Relaxed structures: CaB2S4

One point defect at a time was put into CaB2S4: S vacancy (site 4 of 4); Ca vacancy. The perfect cell has 42 atoms. Its lattice was held, and the atoms relaxed.

CaB2S4 (Cc), relaxed in r2SCAN:
{"group": "Cc", "cell": {"a": 6.471, "b": 14.617, "c": 6.047, "beta": 111.15}, "sites": [["B", "4a", 0.1958, 0.3592, 0.9611], ["B", "4a", 0.4191, 0.0185, 0.631], ["Ca", "4a", 0.4958, 0.3436, 0.501], ["S", "4a", 0.0356, 0.3591, 0.1532], ["S", "4a", 0.1796, 0.4397, 0.7305], ["S", "4a", 0.2296, 0.005, 0.8078], ["S", "4a", 0.3987, 0.2709, 0.0337]]}

CaB2S4 (Cc), relaxed in PBEsol:
{"group": "Cc", "cell": {"a": 6.406, "b": 14.367, "c": 6.007, "beta": 111.71}, "sites": [["B", "4a", 0.1958, 0.3573, 0.9607], ["B", "4a", 0.418, 0.0192, 0.6303], ["Ca", "4a", 0.4949, 0.3438, 0.4991], ["S", "4a", 0.0349, 0.3567, 0.1543], ["S", "4a", 0.1829, 0.4407, 0.7322], ["S", "4a", 0.2258, 0.0052, 0.8049], ["S", "4a", 0.4019, 0.2674, 0.0368]]}

A neutral S vacancy (site 4 of 4) in CaB2S4 (Cc), 42-atom cell, relaxed in r2SCAN:
41
Lattice="1.0554 -7.3085 5.6393 1.0554 7.3085 5.6393 -8.6504 0 5.6431" pbc="T T T"
Ca -1.204 -2.087 2.948
S -3.053 0.044 3.994
S 0.621 1.033 4.194
B -4.683 -0.175 5.004
S -1.542 -3.307 5.541
B -0.398 -2.008 5.92
Ca -2.314 2.23 5.872
S -4.334 0.312 6.819
S -7.3 -1.027 7.167
S -0.802 -0.774 7.175
S -3.243 -5.203 7.631
S 0.09 2.127 7.719
B -2.495 -6.979 7.772
B 0.721 0.282 7.774
B -6 0.31 7.858
S -5.877 -3.955 8.312
B -7.164 1.509 8.28
S -2.59 3.341 8.428
Ca -3.385 -2.187 8.515
B -4.702 -5.239 8.706
B -1.387 2.079 8.792
S -5.215 -0.191 9.58
S 1.251 -0.15 9.57
S -5.12 -6.438 9.971
S -1.806 0.843 10.03
S -1.027 -2.115 10.456
S -7.628 -1.992 10.451
S -4.181 5.313 10.524
Ca -7.586 -4.873 10.596
B -6.823 -0.257 10.587
B -0.338 -0.298 10.604
S -6.739 3.844 10.892
S -3.674 -3.37 11.255
Ca -4.388 2.204 11.265
B -5.722 5.19 11.48
B -2.471 -2.094 11.558
S -6.327 0.067 12.414
S 0.164 0.117 12.421
S -2.865 -0.859 12.824
S -6.777 -4.33 13.122
Ca -5.139 -2.266 13.989

A neutral S vacancy (site 4 of 4) in CaB2S4 (Cc), 42-atom cell, relaxed in PBEsol:
41
Lattice="1.0141 -7.1833 5.5751 1.0141 7.1833 5.5751 -8.5945 0 5.6317" pbc="T T T"
Ca -1.199 -2.074 2.904
S -3.018 0.026 3.984
S 0.572 1.022 4.149
B -4.639 -0.194 4.993
S -1.554 -3.326 5.449
B -0.435 -2.008 5.846
Ca -2.286 2.209 5.792
S -0.907 -7.055 6.724
S -4.305 0.331 6.795
S -7.272 -0.983 7.128
S -0.86 -0.77 7.092
S -3.238 -5.066 7.59
S 0.055 2.109 7.609
B -2.505 -6.843 7.714
B 0.665 0.272 7.688
B -5.975 0.331 7.813
B -7.144 1.522 8.242
S -5.898 -3.872 8.266
S -2.602 3.361 8.292
Ca -3.412 -2.135 8.457
B -4.705 -5.141 8.658
B -1.419 2.087 8.688
S -5.203 -0.178 9.525
S 1.19 -0.157 9.475
S -5.136 -6.392 9.873
S -1.868 0.846 9.915
S -1.094 -2.092 10.332
S -7.61 -1.981 10.362
Ca -7.559 -4.799 10.537
B -6.811 -0.259 10.521
B -0.404 -0.287 10.494
S -4.155 5.162 10.476
S -6.738 3.738 10.816
S -3.733 -3.347 11.149
Ca -4.402 2.135 11.219
B -2.529 -2.071 11.447
B -5.712 5.074 11.415
S -6.32 0.049 12.34
S -2.932 -0.808 12.687
S -6.815 -4.19 13.04
Ca -5.126 -2.219 13.907

A neutral S vacancy (site 4 of 4) in CaB2S4 (Cc), 42-atom cell, relaxed in HSE06:
41
Lattice="1.0632 -7.355 5.6304 1.0632 7.355 5.6304 -8.6685 0 5.6257" pbc="T T T"
Ca -1.228 -2.094 2.952
S -3.079 0.056 3.979
S 0.661 1.047 4.193
B -4.704 -0.173 4.982
S -1.508 -3.332 5.531
B -0.381 -2.02 5.915
Ca -2.371 2.254 5.877
S -4.35 0.292 6.797
S -7.296 -1.046 7.164
S -0.789 -0.806 7.18
S -3.253 -5.259 7.598
S 0.074 2.1 7.666
B -2.51 -7.026 7.754
B -6.005 0.287 7.835
B 0.714 0.274 7.756
S -5.863 -3.991 8.296
B -7.155 1.497 8.258
S -2.554 3.371 8.426
Ca -3.409 -2.208 8.51
B -4.695 -5.283 8.685
B -1.369 2.086 8.772
S -5.226 -0.2 9.555
S 1.245 -0.117 9.557
S -5.118 -6.468 9.954
S -1.794 0.87 10.02
S -1.035 -2.087 10.424
S -7.646 -1.987 10.413
S -4.196 5.371 10.482
Ca -7.578 -4.884 10.571
B -6.832 -0.263 10.56
B -0.344 -0.282 10.583
S -6.724 3.881 10.877
S -3.653 -3.366 11.238
Ca -4.413 2.21 11.245
B -2.458 -2.08 11.54
B -5.714 5.233 11.461
S -6.349 0.048 12.387
S 0.154 0.105 12.402
S -2.862 -0.864 12.811
S -6.746 -4.381 13.092
Ca -5.149 -2.292 13.956

A neutral Ca vacancy in CaB2S4 (Cc), 42-atom cell, spin-polarized, relaxed in r2SCAN:
41
Lattice="1.0554 -7.3085 5.6393 1.0554 7.3085 5.6393 -8.6504 0 5.6431" pbc="T T T"
Ca -1.101 -2.204 2.687
S -3.128 -0.278 3.843
S 0.518 1.156 4.356
B -4.682 -0.528 4.933
S -1.538 -3.221 5.596
Ca -2.078 1.896 5.731
B -0.398 -1.895 5.886
S -4.065 -0.071 6.715
S -0.753 -0.637 7.137
S -7.127 -0.809 7.288
S -3.452 -5.488 7.511
S -6.159 2.101 7.626
B 0.807 0.352 7.737
S 0.188 2.185 7.72
B -5.603 0.271 7.784
S 0.968 -3.756 8.089
Ca -3.037 -2.631 8.123
S -2.419 3.428 8.138
B -7.659 2.234 8.629
B -4.764 -5.459 8.722
S -5.827 -4.021 8.689
B -1.328 2.151 8.746
S -5.168 -0.228 9.555
S 1.27 0.04 9.58
S -5.128 -6.738 9.971
S -1.809 0.994 10.01
S -1.022 -1.969 10.224
S -7.636 -1.876 10.402
B -0.375 -0.183 10.512
B -6.781 -0.132 10.565
S -4.32 4.975 10.611
S -3.326 -3.69 10.815
Ca -7.237 -4.814 11.133
S -7.344 4.479 11.238
B -2.422 -2.221 11.326
B -5.801 5.257 11.646
S 0.079 0.061 12.366
S -6.259 0.151 12.39
S -2.933 -1.191 12.713
B -1.574 0.093 13.302
Ca -5.391 -1.989 14.269

A neutral Ca vacancy in CaB2S4 (Cc), 42-atom cell, spin-polarized, relaxed in PBEsol (doubtful):
41
Lattice="1.0141 -7.1833 5.5751 1.0141 7.1833 5.5751 -8.5945 0 5.6317" pbc="T T T"
Ca -1.091 -2.178 2.671
S -3.104 -0.274 3.832
S 0.497 1.149 4.326
B -4.655 -0.52 4.917
S -1.551 -3.218 5.515
Ca -2.071 1.89 5.681
B -0.41 -1.892 5.818
S -4.035 -0.042 6.683
S -0.786 -0.64 7.069
S -7.114 -0.724 7.234
S -3.474 -5.384 7.404
S -6.118 2.133 7.599
S 0.144 2.16 7.632
B -5.57 0.298 7.749
B 0.77 0.337 7.665
S 0.886 -3.649 7.986
Ca -3.099 -2.582 8.043
S -2.47 3.4 8.059
B -4.779 -5.353 8.628
S -5.848 -3.919 8.601
B -7.63 2.232 8.592
B -1.373 2.121 8.658
S -5.124 -0.204 9.51
S 1.224 0.027 9.501
S -5.143 -6.627 9.884
S -1.864 0.947 9.911
S -1.075 -1.99 10.111
S -7.594 -1.858 10.316
B -0.422 -0.21 10.41
B -6.74 -0.127 10.503
S -4.32 4.86 10.557
S -3.396 -3.682 10.702
Ca -7.21 -4.729 11.053
B -2.478 -2.224 11.221
S -7.36 4.397 11.154
B -5.815 5.175 11.573
S 0.02 0.047 12.252
S -6.232 0.14 12.326
S -2.996 -1.181 12.594
B -1.635 0.085 13.172
Ca -5.398 -1.983 14.165
